Relaxed structures: NaLaSn2O6

In NaLaSn2O6, every Sn atom was replaced by Zr, Hf or Pb. Each began in the structure of NaLaSn2O6, and the atoms and the lattice relaxed within its symmetry.

NaLaSn2O6 (I-42m), unstable to distortion according to a learned potential, relaxed in BLYP (SIESTA):
{"group": "I-42m", "cell": {"a": 5.772, "c": 8.487}, "sites": [["La", "2b", 0, 0, 0.5], ["Na", "2a", 0, 0, 0], ["O", "4c", 0, 0.5, 0], ["O", "8i", 0.1771, 0.1771, 0.7405], ["Sn", "4d", 0, 0.5, 0.25]]}

NaLaZr2O6 (I-42m), unstable to distortion according to a learned potential, relaxed in PBE (Quantum ESPRESSO):
{"group": "I-42m", "cell": {"a": 5.736, "c": 8.388}, "sites": [["La", "2b", 0, 0, 0.5], ["Na", "2a", 0, 0, 0], ["O", "4c", 0, 0.5, 0], ["O", "8i", 0.1831, 0.1831, 0.7328], ["Zr", "4d", 0, 0.5, 0.25]]}

NaLaZr2O6 (I-42m), unstable to distortion according to a learned potential, relaxed in BLYP (SIESTA):
{"group": "I-42m", "cell": {"a": 5.81, "c": 8.463}, "sites": [["La", "2b", 0, 0, 0.5], ["Na", "2a", 0, 0, 0], ["O", "4c", 0, 0.5, 0], ["O", "8i", 0.1837, 0.1837, 0.7346], ["Zr", "4d", 0, 0.5, 0.25]]}

NaLaHf2O6 (I-42m), unstable to distortion according to a learned potential, relaxed in PBE (Quantum ESPRESSO):
{"group": "I-42m", "cell": {"a": 5.716, "c": 8.331}, "sites": [["Hf", "4d", 0, 0.5, 0.25], ["La", "2b", 0, 0, 0.5], ["Na", "2a", 0, 0, 0], ["O", "4c", 0, 0.5, 0], ["O", "8i", 0.1851, 0.1851, 0.7346]]}

NaLaHf2O6 (I-42m), unstable to distortion according to a learned potential, relaxed in BLYP (SIESTA):
{"group": "I-42m", "cell": {"a": 5.775, "c": 8.383}, "sites": [["Hf", "4d", 0, 0.5, 0.25], ["La", "2b", 0, 0, 0.5], ["Na", "2a", 0, 0, 0], ["O", "4c", 0, 0.5, 0], ["O", "8i", 0.1868, 0.1868, 0.7366]]}

NaLaPb2O6 (I-42m), unstable to distortion according to a learned potential, relaxed in PBE (Quantum ESPRESSO):
{"group": "I-42m", "cell": {"a": 5.872, "c": 8.68}, "sites": [["La", "2b", 0, 0, 0.5], ["Na", "2a", 0, 0, 0], ["O", "4c", 0, 0.5, 0], ["O", "8i", 0.1696, 0.1696, 0.7312], ["Pb", "4d", 0, 0.5, 0.25]]}

NaLaPb2O6 (I-42m), unstable to distortion according to a learned potential, relaxed in BLYP (SIESTA):
{"group": "I-42m", "cell": {"a": 6.009, "c": 8.935}, "sites": [["La", "2b", 0, 0, 0.5], ["Na", "2a", 0, 0, 0], ["O", "4c", 0, 0.5, 0], ["O", "8i", 0.1619, 0.1619, 0.7321], ["Pb", "4d", 0, 0.5, 0.25]]}

NaLaPb2O6 (I-42m), held on the lattice of NaLaSn2O6, relaxed in PBE (Quantum ESPRESSO):
{"group": "I-42m", "cell": {"a": 5.67, "c": 8.283}, "sites": [["La", "2b", 0, 0, 0.5], ["Na", "2a", 0, 0, 0], ["O", "4c", 0, 0.5, 0], ["O", "8i", 0.1653, 0.1653, 0.7427], ["Pb", "4d", 0, 0.5, 0.25]]}

NaLaPb2O6 (I-42m), held on the lattice of NaLaSn2O6, relaxed in BLYP (SIESTA):
{"group": "I-42m", "cell": {"a": 5.772, "c": 8.487}, "sites": [["La", "2b", 0, 0, 0.5], ["Na", "2a", 0, 0, 0], ["O", "4c", 0, 0.5, 0], ["O", "8i", 0.1586, 0.1586, 0.7448], ["Pb", "4d", 0, 0.5, 0.25]]}
